Relaxed structures: Ag2In2SeTe3

In Ag2In2SeTe3, one In atom in 8 was replaced by Si, Sn or Hg. All runs used one cell of 32 atoms, in which the atoms and the lattice relaxed.

Ag2In2SeTe3 (C2), relaxed in r2SCAN+rVV10:
{"group": "C2", "cell": {"a": 13.965, "b": 6.413, "c": 6.368, "beta": 116.49}, "sites": [["Ag", "4c", 0.1182, 0.001, 0.8548], ["In", "4c", 0.1223, 0.4803, 0.3809], ["Se", "2b", 0, 0.2471, 0.5], ["Te", "2a", 0, 0.7397, 0], ["Te", "4c", 0.2499, 0.2367, 0.2426]]}

Si substituting for In in Ag2In2SeTe3 (C2), 1 in 8, relaxed in r2SCAN:
32
Lattice="2.8875 6.44 -5.7257 -2.8773 6.4184 5.7066 14.0195 0.0112 -0.0181" pbc="T T T"
Ag 14.751 6.456 -4.879
Te 5.671 7.939 -4.351
Si 10.472 6.301 -3.598
Se 8.577 4.946 -2.884
Se 1.471 8.016 -2.839
In 13.406 3.122 -2.209
In 6.382 6.304 -2.177
In 13.417 9.521 -2.225
Te 11.181 7.889 -1.61
Te 4.236 4.692 -1.35
Te 4.2 11.206 -1.395
Ag 9.098 3.254 -0.9
Ag 2.147 6.438 -0.783
Ag 9.134 9.626 -0.833
Te 0.021 4.773 -0.009
Te 7.016 7.985 -0.008
Te 13.962 11.187 -0.013
Te 7.127 1.489 0.076
Ag 11.905 6.453 0.681
Ag 4.978 9.712 0.844
Ag 4.99 3.113 0.853
Te 9.811 4.749 1.358
Te 2.854 7.993 1.423
Te 9.686 11.244 1.394
In 0.622 3.095 2.178
In 7.622 6.299 2.16
In 0.614 9.507 2.175
Se 12.552 8.016 2.76
Se 5.58 4.79 2.853
In 3.536 6.294 3.558
Te 8.354 7.962 4.298
Ag -0.889 6.419 4.842

Si substituting for In in Ag2In2SeTe3 (C2), 1 in 8, relaxed in PBEsol:
32
Lattice="2.8562 6.3427 -5.6508 -2.8433 6.3226 5.6347 13.9362 0.014 0.0202" pbc="T T T"
Ag 14.649 6.368 -4.773
Te 5.645 7.818 -4.33
Si 10.397 6.213 -3.53
Se 8.531 4.828 -2.825
Se 1.465 7.843 -2.789
In 13.337 9.37 -2.164
In 13.315 3.076 -2.14
In 6.345 6.213 -2.142
Te 11.085 7.77 -1.538
Te 4.206 4.616 -1.297
Te 4.144 11.051 -1.344
Ag 9.06 3.212 -0.843
Ag 2.153 6.334 -0.751
Ag 9.065 9.486 -0.785
Te 0.033 4.74 -0.007
Te 6.968 7.903 0.014
Te 13.865 11.054 0.031
Te 7.091 1.506 0.097
Ag 11.847 6.356 0.695
Ag 4.956 9.592 0.836
Ag 4.964 3.065 0.853
Te 9.778 4.692 1.347
Te 2.873 7.889 1.386
Te 9.636 11.099 1.385
In 0.629 3.04 2.155
In 7.578 6.201 2.158
In 0.619 9.357 2.152
Se 5.552 4.671 2.837
Se 12.479 7.858 2.752
In 3.523 6.198 3.525
Te 8.298 7.84 4.305
Ag -0.89 6.321 4.781

Si substituting for In in Ag2In2SeTe3 (C2), 1 in 8, relaxed in HSE06:
32
Lattice="2.8867 6.4483 -5.7323 -2.8829 6.4354 5.7197 14.0354 0.0041 -0.0161" pbc="T T T"
Ag 14.773 6.457 -4.9
Te 5.667 7.957 -4.333
Si 10.488 6.305 -3.596
Se 8.581 4.967 -2.89
Se 1.463 8.044 -2.847
In 13.423 3.118 -2.211
In 6.389 6.316 -2.178
In 13.426 9.531 -2.224
Te 11.197 7.898 -1.618
Te 4.237 4.708 -1.376
Te 4.213 11.219 -1.408
Ag 9.116 3.258 -0.884
Ag 2.137 6.45 -0.776
Ag 9.14 9.643 -0.823
Te 0.012 4.759 -0.007
Te 7.021 7.978 -0.003
Te 13.981 11.181 -0.013
Te 7.123 1.464 0.085
Ag 11.914 6.455 0.692
Ag 4.985 3.136 0.841
Ag 4.975 9.72 0.845
Te 9.807 4.756 1.383
Te 2.84 8.005 1.446
Te 9.693 11.26 1.42
In 0.618 3.103 2.183
In 7.625 6.312 2.169
In 0.607 9.528 2.181
Se 12.567 8.039 2.778
Se 5.583 4.816 2.862
In 3.538 6.308 3.569
Te 8.363 7.977 4.293
Ag -0.872 6.433 4.869

Sn substituting for In in Ag2In2SeTe3 (C2), 1 in 8, relaxed in r2SCAN:
32
Lattice="2.9021 6.4609 -5.7478 -2.8813 6.4378 5.7322 14.1512 0.0228 0.0251" pbc="T T T"
Ag 14.974 6.5 -4.903
Te 5.742 7.983 -4.304
Sn 10.552 6.297 -3.565
Se 1.465 8.081 -2.887
Se 8.411 4.762 -2.799
In 13.569 3.091 -2.18
In 13.575 9.621 -2.162
In 6.378 6.302 -2.135
Te 4.179 4.747 -1.359
Te 11.368 8.054 -1.398
Te 4.297 11.227 -1.41
Ag 2.04 6.458 -0.851
Ag 9.228 3.255 -0.79
Ag 9.177 9.68 -0.833
Te 7.106 1.608 -0.066
Te 14.133 4.774 0.014
Te 7.081 8.003 0.007
Te 0.057 11.244 0.012
Ag 4.989 3.199 0.843
Ag 12.057 6.496 0.81
Ag 4.973 9.673 0.824
Te 9.926 4.799 1.425
Te 2.817 7.981 1.359
Te 10.002 11.18 1.377
In 0.642 3.109 2.188
In 7.705 6.336 2.196
In 0.64 9.544 2.189
Se 5.644 4.831 2.869
Se -1.399 8.01 2.863
In 3.573 6.34 3.51
Te 8.467 7.995 4.338
Ag -0.747 6.45 4.93

Sn substituting for In in Ag2In2SeTe3 (C2), 1 in 8, relaxed in PBEsol:
32
Lattice="2.8671 6.3677 -5.6748 -2.8469 6.3455 5.6599 14.0586 0.022 0.0636" pbc="T T T"
Ag 14.858 6.41 -4.81
Te 5.709 7.871 -4.273
Sn 10.478 6.209 -3.498
Se 1.448 7.915 -2.847
Se 8.361 4.657 -2.749
In 13.472 3.049 -2.117
In 6.335 6.211 -2.099
In 13.479 9.475 -2.102
Te 4.237 11.069 -1.35
Te 4.139 4.679 -1.304
Te 11.267 7.941 -1.319
Ag 9.168 3.212 -0.752
Ag 2.039 6.367 -0.824
Ag 9.108 9.543 -0.794
Te 7.059 1.621 -0.045
Te 7.033 7.924 0.025
Te 0.049 11.115 0.012
Te 14.046 4.745 0.053
Ag 4.958 3.154 0.844
Ag 11.983 6.401 0.831
Ag 4.945 9.54 0.824
Te 2.826 7.872 1.33
Te 9.884 4.732 1.408
Te 9.954 11.023 1.359
In 0.642 3.06 2.167
In 7.659 6.241 2.192
In 0.642 9.404 2.167
Se -1.387 7.853 2.824
Se 5.612 4.715 2.853
In 3.555 6.241 3.486
Te 8.405 7.882 4.34
Ag -0.742 6.361 4.873

Sn substituting for In in Ag2In2SeTe3 (C2), 1 in 8, relaxed in HSE06:
32
Lattice="2.9007 6.4735 -5.7558 -2.8825 6.4551 5.7443 14.1556 0.02 0.0274" pbc="T T T"
Ag 14.973 6.509 -4.919
Te 5.733 8.004 -4.29
Sn 10.567 6.32 -3.564
Se 15.614 8.133 -2.865
Se 8.421 4.794 -2.808
In 13.576 3.093 -2.178
In 13.576 9.643 -2.156
In 6.384 6.316 -2.14
Te 4.187 4.761 -1.384
Te 11.38 8.074 -1.396
Te 4.306 11.245 -1.427
Ag 9.223 3.258 -0.788
Ag 2.043 6.475 -0.846
Ag 9.176 9.701 -0.825
Te 7.096 1.591 -0.066
Te 14.139 4.761 0.017
Te 7.079 7.999 0.01
Te 0.059 11.253 0.014
Ag 4.98 3.221 0.836
Ag 12.057 6.498 0.819
Ag 4.968 9.692 0.826
Te 9.916 4.801 1.446
Te 2.807 7.998 1.381
Te 9.998 11.196 1.403
In 0.638 3.116 2.193
In 7.709 6.353 2.202
In 0.635 9.568 2.193
Se 5.645 4.86 2.878
Se -1.399 8.042 2.875
In 3.573 6.357 3.519
Te 8.473 8.015 4.332
Ag -0.733 6.466 4.953

Hg substituting for In in Ag2In2SeTe3 (C2), 1 in 8, relaxed in r2SCAN:
32
Lattice="2.8559 6.4127 -5.704 -2.839 6.3857 5.6821 14.1527 0.0184 0.1345" pbc="T T T"
Ag 14.932 6.409 -4.788
Te 5.726 7.939 -4.255
Hg 10.56 6.309 -3.478
Se 8.474 4.753 -2.795
Se 15.567 8.015 -2.751
In 13.513 3.095 -2.094
In 6.46 6.242 -2.12
In 13.492 9.498 -2.04
Te 4.199 4.745 -1.359
Te 4.278 11.113 -1.368
Te 11.329 7.918 -1.275
Ag 2.037 6.411 -0.854
Ag 9.14 3.23 -0.761
Ag 9.225 9.618 -0.723
Te 0.065 11.148 -0.016
Te 7.073 1.574 0.051
Te 14.13 4.741 0.123
Te 7.093 7.944 0.052
Ag 4.989 3.228 0.841
Ag 12.062 6.442 0.941
Ag 4.967 9.588 0.871
Te 2.832 7.885 1.377
Te 9.929 4.72 1.479
Te 9.964 11.14 1.465
In 0.643 3.073 2.179
In 7.726 6.282 2.243
In 0.657 9.466 2.171
Se 5.667 4.77 2.918
Se -1.39 7.955 2.865
In 3.61 6.303 3.577
Te 8.467 7.931 4.398
Ag -0.688 6.406 4.909

Hg substituting for In in Ag2In2SeTe3 (C2), 1 in 8, relaxed in PBEsol:
32
Lattice="2.8248 6.3215 -5.6333 -2.8073 6.2953 5.6126 14.0596 0.0189 0.1643" pbc="T T T"
Ag 14.824 6.32 -4.707
Te 5.698 7.832 -4.224
Hg 10.488 6.219 -3.409
Se 8.433 4.653 -2.749
Se 15.456 7.857 -2.686
In 6.42 6.15 -2.086
In 13.416 3.053 -2.045
In 13.393 9.357 -1.987
Te 4.157 4.683 -1.309
Te 4.23 10.956 -1.313
Te 11.212 1.528 -1.217
Te 11.227 7.803 -1.214
Ag 2.027 6.322 -0.833
Ag 9.082 3.184 -0.724
Ag 9.151 9.484 -0.696
Te 0.063 11.023 -0.018
Te 7.029 1.581 0.082
Te 7.046 7.867 0.066
Te 14.038 4.711 0.151
Ag 4.957 3.191 0.841
Ag 4.938 9.451 0.869
Ag 11.986 6.353 0.958
Te 2.836 7.776 1.344
Te 9.906 10.994 1.442
Te 9.885 4.656 1.455
In 0.657 9.33 2.148
In 0.642 3.026 2.155
In 7.681 6.191 2.236
Se -1.377 7.802 2.83
Se 5.636 4.662 2.899
In 3.594 6.214 3.551
Ag -0.675 6.316 4.855

Hg substituting for In in Ag2In2SeTe3 (C2), 1 in 8, relaxed in r2SCAN+rVV10:
32
Lattice="2.8355 6.3715 -5.6642 -2.8181 6.3425 5.6404 14.07 0.0189 0.1436" pbc="T T T"
Ag 14.849 6.366 -4.74
Te 5.696 7.887 -4.23
Hg 10.5 6.271 -3.449
Se 8.429 4.72 -2.775
Se 15.471 7.962 -2.728
In 13.427 3.076 -2.073
In 6.421 6.2 -2.1
In 13.404 9.435 -2.016
Te 4.169 4.716 -1.339
Te 11.255 7.859 -1.25
Te 4.252 11.034 -1.346
Ag 2.014 6.37 -0.863
Ag 9.09 3.21 -0.757
Ag 9.166 9.556 -0.722
Te 0.07 11.082 -0.02
Te 7.032 1.575 0.06
Te 14.044 4.717 0.131
Te 7.053 7.901 0.056
Ag 4.959 3.214 0.846
Ag 4.936 9.517 0.875
Ag 11.994 6.402 0.957
Te 2.817 7.823 1.358
Te 9.908 11.069 1.45
Te 9.876 4.686 1.467
In 0.644 3.054 2.162
In 7.685 6.24 2.231
In 0.66 9.403 2.155
Se -1.379 7.9 2.846
Se 5.637 4.734 2.904
In 3.589 6.262 3.558
Te 8.418 7.875 4.382
Ag -0.676 6.365 4.867

Hg substituting for In in Ag2In2SeTe3 (C2), 1 in 8, relaxed in HSE06:
32
Lattice="2.8619 6.4392 -5.7465 -2.8539 6.4075 5.7149 14.0916 0.0085 0.0788" pbc="T T T"
Ag 14.88 6.432 -4.881
Te 5.699 7.962 -4.29
Hg 10.522 6.327 -3.539
Se 8.446 4.785 -2.839
Se 15.511 8.048 -2.826
In 13.462 3.107 -2.163
In 6.435 6.268 -2.162
In 13.437 9.524 -2.115
Te 4.195 4.757 -1.397
Te 4.261 11.157 -1.417
Te 11.292 7.941 -1.345
Ag 2.039 6.439 -0.859
Ag 9.096 3.236 -0.8
Ag 9.181 9.645 -0.771
Te 7.044 1.55 0.025
Te 7.055 7.951 0.021
Te 0.05 11.168 -0.022
Te 14.074 4.732 0.065
Ag 4.961 3.226 0.819
Ag 4.94 9.63 0.84
Ag 12.001 6.452 0.885
Te 2.805 7.92 1.388
Te 9.901 11.171 1.438
Te 9.869 4.727 1.462
In 0.629 3.087 2.181
In 7.679 6.302 2.218
In 0.637 9.505 2.171
Se 5.626 4.798 2.902
Se -1.404 7.999 2.873
In 3.577 6.325 3.572
Te 8.418 7.954 4.363
Ag -0.719 6.424 4.928
